Relaxed structures: Ge4Si3C

One point defect at a time was put into Ge4Si3C: Si-on-C antisite; Ge vacancy (site 4 of 4). The perfect cell has 32 atoms. Its lattice was held, and the atoms relaxed.

A neutral Si-on-C antisite in Ge4Si3C (R3m), 32-atom cell, relaxed in r2SCAN:
{"group": "R3m", "cell": {"a": 7.517, "c": 37.157}, "sites": [["C", "9b", 0.1839, 0.3677, 0.2084], ["Ge", "3a", 0, 0, 0.1316], ["Ge", "3a", 0, 0, 0.4348], ["Ge", "3a", 0, 0, 0.6242], ["Ge", "3a", 0, 0, 0.9352], ["Ge", "9b", 0.0103, 0.5051, 0.1296], ["Ge", "9b", 0.1668, 0.3335, 0.7728], ["Ge", "9b", 0.1704, 0.3409, 0.9551], ["Ge", "9b", 0.1706, 0.3413, 0.262], ["Si", "3a", 0, 0, 0.1956], ["Si", "3a", 0, 0, 0.3727], ["Si", "3a", 0, 0, 0.6877], ["Si", "3a", 0, 0, 0.8731], ["Si", "9b", 0.0427, 0.5213, 0.1933], ["Si", "9b", 0.1672, 0.3344, 0.0189], ["Si", "9b", 0.1677, 0.3354, 0.7083]]}

A neutral Si-on-C antisite in Ge4Si3C (R3m), 32-atom cell, relaxed in PBEsol:
{"group": "R3m", "cell": {"a": 7.49, "c": 37.203}, "sites": [["C", "9b", 0.1831, 0.3661, 0.2083], ["Ge", "3a", 0, 0, 0.1324], ["Ge", "3a", 0, 0, 0.4342], ["Ge", "3a", 0, 0, 0.6245], ["Ge", "3a", 0, 0, 0.9345], ["Ge", "9b", 0.0113, 0.5056, 0.1298], ["Ge", "9b", 0.1671, 0.3342, 0.7729], ["Ge", "9b", 0.1705, 0.341, 0.955], ["Ge", "9b", 0.1708, 0.3416, 0.2618], ["Si", "3a", 0, 0, 0.1965], ["Si", "3a", 0, 0, 0.3723], ["Si", "3a", 0, 0, 0.688], ["Si", "3a", 0, 0, 0.8723], ["Si", "9b", 0.044, 0.522, 0.1934], ["Si", "9b", 0.1669, 0.3337, 0.0187], ["Si", "9b", 0.168, 0.336, 0.7085]]}

A neutral Ge vacancy (site 4 of 4) in Ge4Si3C (R3m), 32-atom cell, relaxed in r2SCAN:
{"group": "R3m", "cell": {"a": 7.517, "c": 37.157}, "sites": [["C", "3a", 0, 0, 0.3761], ["C", "9b", 0.1721, 0.3441, 0.7097], ["Ge", "3a", 0, 0, 0.4301], ["Ge", "3a", 0, 0, 0.6309], ["Ge", "3a", 0, 0, 0.9379], ["Ge", "9b", 0.0001, 0.5, 0.9381], ["Ge", "9b", 0.1667, 0.3334, 0.9638], ["Ge", "9b", 0.1675, 0.3351, 0.4549], ["Ge", "9b", 0.1814, 0.3627, 0.7639], ["Si", "3a", 0, 0, 0.1818], ["Si", "3a", 0, 0, 0.6956], ["Si", "3a", 0, 0, 0.8737], ["Si", "9b", 0.002, 0.501, 0.1858], ["Si", "9b", 0.0051, 0.5025, 0.6946], ["Si", "9b", 0.0075, 0.5038, 0.8733]]}

A neutral Ge vacancy (site 4 of 4) in Ge4Si3C (R3m), 32-atom cell, relaxed in PBEsol:
{"group": "R3m", "cell": {"a": 7.49, "c": 37.203}, "sites": [["C", "3a", 0, 0, 0.3765], ["C", "9b", 0.1735, 0.347, 0.7097], ["Ge", "3a", 0, 0, 0.4303], ["Ge", "3a", 0, 0, 0.632], ["Ge", "3a", 0, 0, 0.9378], ["Ge", "9b", 0.167, 0.334, 0.2707], ["Ge", "9b", 0.1673, 0.3345, 0.9645], ["Ge", "9b", 0.1726, 0.3451, 0.4549], ["Ge", "9b", 0.197, 0.394, 0.7643], ["Si", "3a", 0, 0, 0.1773], ["Si", "3a", 0, 0, 0.6972], ["Si", "3a", 0, 0, 0.8737], ["Si", "9b", 0.0037, 0.5018, 0.1858], ["Si", "9b", 0.0082, 0.5041, 0.6953], ["Si", "9b", 0.0143, 0.5071, 0.8727]]}
